Crystal record: Hg2Zn5S5Te2 (R3m)

Hg2Zn5S5Te2 was derived from Cd2Zn5S5Te2 (R3m; itself made from ZnS by substitution) by replacing Cd by Hg.

How was it computed?
Structure relaxed by r2SCAN in a DFT program. Relaxed separately: the hybrid HSE06 and PBEsol.

Computing times, on virtual CPUs of a shared Intel Xeon server
Method | k-points | One run
r2SCAN | 7×7×7 | 2.9 min on 2 CPUs
PBEsol | 7×7×7 | 4.6 min on 1 CPU
r2SCANh+SOC | 4×4×4 | 8.4 min on 16 CPUs
HSE06 | 4×4×4 | 2.3 min on 4 CPUs
One run is the wall time to compute the 14-atom cell from scratch, at fixed geometry with those k-points, plus any analysis of its bands, orbitals and charges, which differs between methods. Semilocal runs correct the energies, forces and stresses of r2SCANh+SOC and HSE06 for a coarse k-mesh, and a single run's time leaves them out.

Spin-orbit coupling is left out of the properties listed below, though the crystal holds Hg and Te. The formation energy's elemental references include the S8 molecule. The HSE06 k-mesh is coarse, which can put its gap about 0.1 eV off.

Where are the atoms?
The crystal is trigonal (R3m). Its primitive cell in extended XYZ format, in Å:
14
Lattice="-4.0634 0 0 2.0317 -3.519 0 2.0317 1.173 23.3566" pbc="T T T"
S -2.032 -1.173 9.41
S 0 -2.346 12.401
S 2.032 -1.173 15.939
S 0 -2.346 18.904
S 0 0 22.437
Zn 0 -2.346 23.091
Zn 0 -2.346 3.418
Zn -2.032 -1.173 7.087
Zn 0 -2.346 10.072
Zn 0 -2.346 16.579
Hg 2.032 -1.173 13.391
Hg 0 0 19.886
Te 0 0 2.374
Te 0 -2.346 6.026

What does the calculation predict?
Property | Method and value
Band gap (eV) | r2SCAN gives 0.16, HSE06 gives 0.65, PBEsol gives 0.00
Formation energy (eV/atom) | r2SCAN gives −0.592, HSE06 gives −0.609, PBEsol gives −0.469
Volume per atom (Å³) | r2SCAN gives 23.86, HSE06 gives 24.14, PBEsol gives 23.33
Bulk modulus (GPa) | PBEsol gives 61
Harmonic-mean electron mass (m_e) | HSE06 gives 0.145

The r2SCAN gap is so narrow that the bands may be crossed or inverted. The force field Stillinger-Weber disagrees on the bulk modulus, giving 94 GPa.

What is known of its stability?
At 0 K, r2SCAN finds no imaginary vibration at the zone centre.